Relaxed structures: Ti3Si4C7

The amount of Al in Ti3Si4C7 was varied, by putting it in place of one Si atom (site 4 of 4) in cells of 42 and 14 atoms. In each cell the atoms and the lattice relaxed.

Ti3Si4C7 (R3m), relaxed in r2SCAN+D3(BJ) (our DFT code):
{"group": "R3m", "cell": {"a": 3.153, "c": 55.442}, "sites": [["C", "3a", 0, 0, 0.0367], ["C", "3a", 0, 0, 0.2223], ["C", "3a", 0, 0, 0.3184], ["C", "3a", 0, 0, 0.466], ["C", "3a", 0, 0, 0.6072], ["C", "3a", 0, 0, 0.7544], ["C", "3a", 0, 0, 0.8441], ["Si", "3a", 0, 0, 0.1885], ["Si", "3a", 0, 0, 0.2843], ["Si", "3a", 0, 0, 0.4315], ["Si", "3a", 0, 0, 0.8099], ["Ti", "3a", 0, 0, 0.57], ["Ti", "3a", 0, 0, 0.717], ["Ti", "3a", 0, 0, 0.9998]]}

Ti3Si4C7 (R3m), relaxed in mBEEF (VASP):
{"group": "R3m", "cell": {"a": 3.156, "c": 55.456}, "sites": [["C", "3a", 0, 0, 0.0367], ["C", "3a", 0, 0, 0.2223], ["C", "3a", 0, 0, 0.3184], ["C", "3a", 0, 0, 0.4659], ["C", "3a", 0, 0, 0.6073], ["C", "3a", 0, 0, 0.7544], ["C", "3a", 0, 0, 0.8441], ["Si", "3a", 0, 0, 0.1885], ["Si", "3a", 0, 0, 0.2844], ["Si", "3a", 0, 0, 0.4315], ["Si", "3a", 0, 0, 0.8099], ["Ti", "3a", 0, 0, 0.5699], ["Ti", "3a", 0, 0, 0.7169], ["Ti", "3a", 0, 0, 0.9998]]}

Al substituting for Si (site 4 of 4) in Ti3Si4C7 (R3m), 8.33% Al, relaxed in r2SCAN (our DFT code):
42
Lattice="-4.7603 2.748 -0.0001 4.7605 2.7485 0.0002 -1.5873 -0.9164 -18.6104" pbc="T T T"
Ti -3.17 1.834 -18.599
Ti -0.001 1.834 -18.597
Ti -1.585 4.579 -18.597
C 0.002 0.001 -17.791
C -1.585 2.749 -17.782
C 1.589 2.75 -17.791
Si 0.001 0.001 -15.886
Si -1.586 2.749 -15.87
Si 1.588 2.749 -15.886
C -1.586 0.91 -15.313
C 1.582 0.92 -15.313
C 0.007 3.668 -15.313
Ti -1.587 0.907 -13.225
Ti 1.579 0.921 -13.225
Ti 0.009 3.669 -13.225
C -1.586 2.748 -12.548
C 0 0 -12.405
C 1.587 2.749 -12.405
Al -1.587 2.748 -10.556
Si -0.001 0 -10.527
Si 1.586 2.748 -10.527
C -3.25 1.788 -9.866
C 0.074 1.788 -9.866
C 3.173 1.919 -9.865
Si -3.182 1.827 -7.997
Si 0.006 1.827 -7.997
Si 3.173 1.84 -7.997
C -1.588 0.924 -7.378
C -3.167 3.659 -7.378
C -0.008 3.659 -7.378
Si -1.588 0.918 -5.461
Si -3.172 3.662 -5.461
Si -0.003 3.662 -5.461
C -3.177 1.83 -4.89
C 0.001 1.83 -4.89
C 3.173 1.834 -4.89
Ti -3.175 1.831 -2.794
Ti -0.001 1.831 -2.794
Ti 3.172 1.832 -2.794
C -1.588 2.747 -2.051
C -0.002 -0.001 -2.049
C 1.585 2.748 -2.049

Al substituting for Si (site 4 of 4) in Ti3Si4C7 (R3m), 8.33% Al, relaxed in PBEsol (our DFT code):
42
Lattice="-4.7439 2.7379 0.0003 4.7448 2.7394 -0.0006 -1.5798 -0.9121 -18.5579" pbc="T T T"
C 0.002 0.001 -17.748
C -1.58 2.739 -17.737
C 1.584 2.74 -17.748
Si 0.001 0 -15.842
Si -1.58 2.739 -15.823
Si 1.583 2.74 -15.842
C -1.58 0.907 -15.27
C 1.577 0.917 -15.271
C 0.007 3.655 -15.271
Ti -1.58 0.901 -13.198
Ti 1.572 0.92 -13.198
Ti 0.012 3.658 -13.198
C -1.579 2.739 -12.526
C 0.002 0.001 -12.378
C 1.584 2.74 -12.378
Si 0 0 -10.5
Al -1.581 2.739 -10.531
Si 1.582 2.739 -10.5
C -3.237 1.782 -9.836
C 0.077 1.783 -9.836
C 3.164 1.914 -9.837
Si -3.169 1.822 -7.966
Si 0.008 1.822 -7.967
Si 3.164 1.834 -7.967
C -1.58 0.921 -7.35
C -3.154 3.647 -7.35
C -0.006 3.648 -7.35
Si -1.58 0.916 -5.433
Si -3.159 3.65 -5.433
Si 0 3.651 -5.434
C -3.164 1.825 -4.866
C 0.004 1.825 -4.866
C 3.164 1.829 -4.866
Ti -3.163 1.825 -2.784
Ti 0.001 1.826 -2.784
Ti 3.163 1.827 -2.784
C 0 0 -2.045
C -1.581 2.738 -2.048
C 1.582 2.739 -2.046
Ti -1.578 2.74 -0.001
Ti 1.579 2.741 0
Ti 0.001 5.474 0

Al substituting for Si (site 4 of 4) in Ti3Si4C7 (R3m), 8.33% Al, relaxed in r2SCAN+D3(BJ) (our DFT code):
42
Lattice="-4.7425 2.7378 0.0001 4.7428 2.7383 -0.0002 -1.5804 -0.9124 -18.5457" pbc="T T T"
Ti -3.158 1.827 -18.535
Ti -0.001 1.827 -18.534
Ti -1.579 4.561 -18.534
C 0.002 0.001 -17.728
C -1.58 2.738 -17.719
C 1.582 2.739 -17.728
Si 0.001 0 -15.83
Si -1.58 2.738 -15.814
Si 1.582 2.739 -15.83
C -1.58 0.907 -15.26
C 1.576 0.916 -15.26
C 0.006 3.654 -15.26
Ti -1.581 0.903 -13.182
Ti 1.573 0.918 -13.182
Ti 0.009 3.656 -13.182
C -1.58 2.738 -12.504
C 0.001 0 -12.362
C 1.582 2.738 -12.362
Si 0 0 -10.49
Al -1.581 2.738 -10.519
Si 1.581 2.738 -10.491
C -3.236 1.782 -9.831
C 0.074 1.782 -9.831
C 3.162 1.911 -9.831
Si -3.169 1.821 -7.968
Si 0.007 1.821 -7.968
Si 3.162 1.834 -7.968
C -1.581 0.921 -7.352
C -3.154 3.646 -7.352
C -0.007 3.646 -7.352
Si -1.581 0.915 -5.441
Si -3.159 3.649 -5.441
Si -0.002 3.649 -5.442
C -3.164 1.824 -4.874
C 0.002 1.824 -4.874
C 3.162 1.828 -4.874
Ti -3.162 1.825 -2.786
Ti 0 1.825 -2.786
Ti 3.162 1.826 -2.786
C 0 0 -2.041
C -1.581 2.738 -2.044
C 1.58 2.738 -2.042

Al substituting for Si (site 4 of 4) in Ti3Si4C7 (R3m), 8.33% Al, relaxed in mBEEF (VASP):
42
Lattice="-4.7477 2.74 0.0004 4.7486 2.7416 -0.0007 -1.5807 -0.9126 -18.5511" pbc="T T T"
Ti -6.324 1.829 -18.537
Ti -3.154 1.833 -18.539
Ti 0.006 1.831 -18.538
C -4.74 2.743 -17.734
C -1.574 2.745 -17.726
C 1.59 2.746 -17.734
Si 0.004 0.002 -15.837
Si -1.578 2.743 -15.822
Si 1.587 2.744 -15.838
C -1.579 0.909 -15.265
C 1.581 0.919 -15.265
C 0.01 3.66 -15.263
Ti -1.586 0.902 -13.182
Ti 1.572 0.917 -13.183
Ti 0.004 3.656 -13.179
C -1.587 2.738 -12.506
C -0.003 -0.002 -12.366
C 1.58 2.739 -12.366
Si -0.002 -0.001 -10.496
Al -1.585 2.739 -10.522
Si 1.581 2.74 -10.496
C -3.242 1.782 -9.836
C 0.073 1.783 -9.836
C 3.164 1.913 -9.836
Si -3.174 1.822 -7.972
Si 0.007 1.822 -7.973
Si 3.165 1.836 -7.973
C -1.583 0.922 -7.356
C -3.158 3.649 -7.356
C -0.007 3.65 -7.356
Si -1.582 0.916 -5.447
Si -3.162 3.653 -5.447
Si -0.001 3.653 -5.447
C -3.166 1.826 -4.874
C 0.003 1.827 -4.874
C 3.167 1.83 -4.875
Ti -3.163 1.828 -2.782
Ti 0.003 1.829 -2.781
Ti 3.168 1.829 -2.782
C 0.002 0.001 -2.04
C -1.579 2.742 -2.042
C 1.585 2.743 -2.041

Al substituting for Si (site 4 of 4) in Ti3Si4C7 (R3m), 25% Al, spin-polarized, relaxed in r2SCAN (our DFT code):
14
Lattice="1.5912 2.7561 0 -1.5912 2.7561 0 0 -1.8374 18.8086" pbc="T T T"
Ti 0 0 0
C 0 3.675 0.802
Si 0 3.675 2.715
C 0 1.837 3.276
Ti 0 1.837 5.37
C 0 3.675 6.12
Al 0 3.675 8.089
C 0 0 8.957
Si 0 0 10.804
C 0 1.837 11.423
Si 0 1.837 13.345
C 0 0 13.907
Ti 0 0 16.006
C 0 3.675 16.741

Al substituting for Si (site 4 of 4) in Ti3Si4C7 (R3m), 25% Al, spin-polarized, relaxed in PBEsol (our DFT code):
14
Lattice="1.5853 2.7458 0 -1.5853 2.7458 0 0 -1.8305 18.7585" pbc="T T T"
C 0 3.661 0.794
Si 0 3.661 2.708
C 0 1.831 3.265
Ti 0 1.831 5.345
C 0 3.661 6.091
Al 0 3.661 8.062
C 0 0 8.937
Si 0 0 10.786
C 0 1.831 11.402
Si 0 1.831 13.323
C 0 0 13.881
Ti 0 0 15.966
C 0 3.661 16.695
Ti 0 3.661 18.745

Al substituting for Si (site 4 of 4) in Ti3Si4C7 (R3m), 25% Al, spin-polarized, relaxed in r2SCAN+D3(BJ) (our DFT code):
14
Lattice="1.5853 2.7458 0 -1.5853 2.7458 0 0 -1.8305 18.7458" pbc="T T T"
Ti 0 0 -0.002
C 0 3.661 0.8
Si 0 3.661 2.706
C 0 1.831 3.264
Ti 0 1.831 5.349
C 0 3.661 6.1
Al 0 3.661 8.062
C 0 0 8.927
Si 0 0 10.77
C 0 1.831 11.386
Si 0 1.83 13.302
C 0 0 13.86
Ti 0 0 15.951
C 0 3.661 16.686

Al substituting for Si (site 4 of 4) in Ti3Si4C7 (R3m), 25% Al, spin-polarized, relaxed in mBEEF (VASP):
14
Lattice="1.5873 2.7492 0 -1.5873 2.7492 0 0 -1.8328 18.7472" pbc="T T T"
Ti 0 0 0.001
C 0 3.666 0.8
Si 0 3.666 2.702
C 0 1.833 3.263
Ti 0 1.833 5.351
C 0 3.666 6.1
Al 0 3.666 8.061
C 0 0 8.924
Si 0 0 10.769
C 0 1.833 11.385
Si 0 1.833 13.3
C 0 0 13.865
Ti 0 0 15.959
C 0 3.666 16.691
